Computed properties of Ti2VS4Se2 (P3m1)

The starting structure is that of TiS2 (P-3m1), with 1/3 of the Ti replaced by V and 1/3 of the S replaced by Se in one ordered arrangement.

How was it computed?
We optimised the atoms and lattice with plane-wave PBE+D3(BJ) in our DFT code, keeping the symmetry. We then ran LDA (VASP) on the result.

Computing times, on virtual CPUs of a shared Intel Xeon (Granite Rapids) server
Method | k-points | One run
PBE+D3(BJ) (our DFT code) | 10×10×2 | 2.3 min on 1 CPU
LDA (VASP) | 10×10×2 | not given
r2SCAN (VASP) | 10×10×2 | not given
HSE06 (VASP) | 6×6×1 | not given
One run is the wall time to compute the 9-atom cell from scratch, at fixed geometry with those k-points, plus any analysis of its bands, orbitals and charges, which differs between methods.

The density of states is a broadened average over interpolated bands, and can be 20% or more from the value at the Fermi level itself. The formation energy's elemental references include the S8 molecule. Bulk Ti2VS4Se2 was computed with parallel spins. At its relaxed geometry under PBE+D3(BJ), the lower of two antiparallel starts ends within 15 meV per magnetic atom, so the true order is left open.

Where are the atoms?
The crystal is trigonal (P3m1). Its primitive cell in POSCAR format:
Ti2VS4Se2
1.0
-1.6735 2.8985 0
-1.6735 -2.8985 0
0 0 16.9488
S Ti V Se
4 2 1 2
Direct
0.3333 0.6667 0.4156
0.6667 0.3333 0.2595
0.6667 0.3333 0.9179
0.6667 0.3333 0.5788
0 0 0.1773
0 0 0.8355
0 0 0.4973
0.3333 0.6667 0.0799
0.3333 0.6667 0.7383

What does the calculation predict?
Method | Formation energy (eV/atom) | Spin moment per atom (μB) | Volume per atom (Å³) | Density of states at E_F (states/eV per atom)
PBE+D3(BJ) | −1.163 | 0.11 | 18.27 | 0.33
LDA | n/a | 0.08 | n/a | 0.44

It has no band gap in PBE+D3(BJ), and the states at the Fermi level are mainly V d and Ti d.